Relaxed structures: Cd2TiMnO6

In Cd2TiMnO6, every Cd atom was replaced by Mg, Zn, Hg or Pb. Each began in the structure of Cd2TiMnO6, and the atoms and the lattice relaxed within its symmetry.

Mg2TiMnO6 (P4/mmm), spin-polarized, not the ground state, unstable to distortion according to a learned potential, relaxed in PBE (VASP):
{"group": "P4/mmm", "cell": {"a": 3.78, "c": 7.532}, "sites": [["Mg", "2g", 0, 0, 0.2298], ["Mn", "1c", 0.5, 0.5, 0], ["O", "2e", 0, 0.5, 0.5], ["O", "2f", 0, 0.5, 0], ["O", "2h", 0.5, 0.5, 0.2426], ["Ti", "1d", 0.5, 0.5, 0.5]]}

Zn2TiMnO6 (P4/mmm), spin-polarized, unstable to distortion according to a learned potential, relaxed in PBE (VASP):
{"group": "P4/mmm", "cell": {"a": 3.785, "c": 7.553}, "sites": [["Mn", "1c", 0.5, 0.5, 0], ["O", "2e", 0, 0.5, 0.5], ["O", "2f", 0, 0.5, 0], ["O", "2h", 0.5, 0.5, 0.2414], ["Ti", "1d", 0.5, 0.5, 0.5], ["Zn", "2g", 0, 0, 0.2266]]}

Pb2TiMnO6 (P4/mmm), spin-polarized, unstable to distortion according to a learned potential, relaxed in PBE (VASP):
{"group": "P4/mmm", "cell": {"a": 3.935, "c": 7.797}, "sites": [["Mn", "1c", 0.5, 0.5, 0], ["O", "2e", 0, 0.5, 0.5], ["O", "2f", 0, 0.5, 0], ["O", "2h", 0.5, 0.5, 0.2433], ["Pb", "2g", 0, 0, 0.2422], ["Ti", "1d", 0.5, 0.5, 0.5]]}

Zn2TiMnO6 (P4/mmm), held on the lattice of Cd2TiMnO6, spin-polarized, relaxed in PBE (VASP):
{"group": "P4/mmm", "cell": {"a": 3.842, "c": 7.613}, "sites": [["Mn", "1c", 0.5, 0.5, 0], ["O", "2e", 0, 0.5, 0.5], ["O", "2f", 0, 0.5, 0], ["O", "2h", 0.5, 0.5, 0.2408], ["Ti", "1d", 0.5, 0.5, 0.5], ["Zn", "2g", 0, 0, 0.221]]}
